Crystal record: IrPdPtAgO6 (R3)

IrPdPtAgO6 was derived from IrNi2AgO6 (R3) by replacing Ni by Pt, then replacing 50% of the Pt by Pd in an ordered pattern.

Our DFT code relaxed the cell in r2SCAN, with our DFT code's soft PAW datasets, plane waves to 500 eV, Gaussian smearing of 0.1 eV. A copy was also relaxed with PBEsol (our DFT code) and the hybrid HISS+SOC (our DFT code).

Computing times, on virtual CPUs of a shared AMD EPYC server
Method | k-points | One run
r2SCAN (our DFT code) | 7×7×7 | 76 s on 1 CPU
PBEsol (our DFT code) | 7×7×7 | 52 s on 1 CPU
MS1 (VASP) | 7×7×7 | not given
r2SCAN+D3(BJ)-ATM (our DFT code) | 7×7×7 | 48 s on 1 CPU
HSE06 (our DFT code) | 7×7×7 | 79 s on 6 CPUs
HISS+SOC (our DFT code) | 7×7×7 | 4.5 min on 16 CPUs
PBEsol+DMFT (w2dynamics) | 8×8×8 | not given
One run is the wall time to compute the 10-atom cell from scratch, at fixed geometry with those k-points, plus any analysis of its bands, orbitals and charges, which differs between methods. DMFT's k-points and times are for primitive cells, which can have fewer atoms, and one run covers its bands and all the iterations of its loop.

HISS is a doubly range-separated hybrid on PBE, with exact exchange only at middle range. The density of states is a broadened average over interpolated bands, and can be 20% or more from the value at the Fermi level itself.

data_IrPdPtAgO6
_symmetry_space_group_name_H-M 'R3'
_symmetry_Int_Tables_number 146
_cell_length_a 5.349
_cell_length_b 5.349
_cell_length_c 14.16
_cell_angle_alpha 90
_cell_angle_beta 90
_cell_angle_gamma 120
loop_
_atom_site_label
_atom_site_fract_x
_atom_site_fract_y
_atom_site_fract_z
O1 0.3255 0.0007 0.1169
O2 0.2941 0.3695 0.2732
Pd1 0 0 0.2032
Pt1 0 0 0.7151
Ag1 0 0 0.9865
Ir1 0 0 0.5148

At 0 K, PBEsol finds no imaginary vibration at the zone centre. Its r2SCAN energy of mixing from IrPt2AgO6 and IrPd2AgO6 in the R3 structure is +15 meV/atom.

Formation energy (eV/atom): r2SCAN gives −0.416, PBEsol gives −0.362
Volume per atom (Å³): r2SCAN gives 11.70, PBEsol gives 11.58, HISS+SOC gives 11.21
Bulk modulus (GPa): r2SCAN gives 181, PBEsol gives 181
Density of states within 0.4 eV of E_F (states/eV per atom): r2SCAN gives 0.58, PBEsol gives 0.63
Shear modulus (GPa): r2SCAN gives 30, PBEsol gives 26
Debye temperature from elasticity (K): r2SCAN gives 258, PBEsol gives 243

It has no band gap in r2SCAN. The hybrid HSE06 in our DFT code disagrees on the shear modulus, giving 55 GPa. Dynamical mean-field theory (PBEsol+DMFT in w2dynamics; U = 5.2 eV and J = 0.7 eV on Pd d; a static U of 8 eV on O p) describes the paramagnet at 600 K. Such results depend on U and J, and some true Mott insulators stay metals. The paramagnet is a Fermi liquid. It has a mass enhancement of 1.2 and no large unscreened d moment.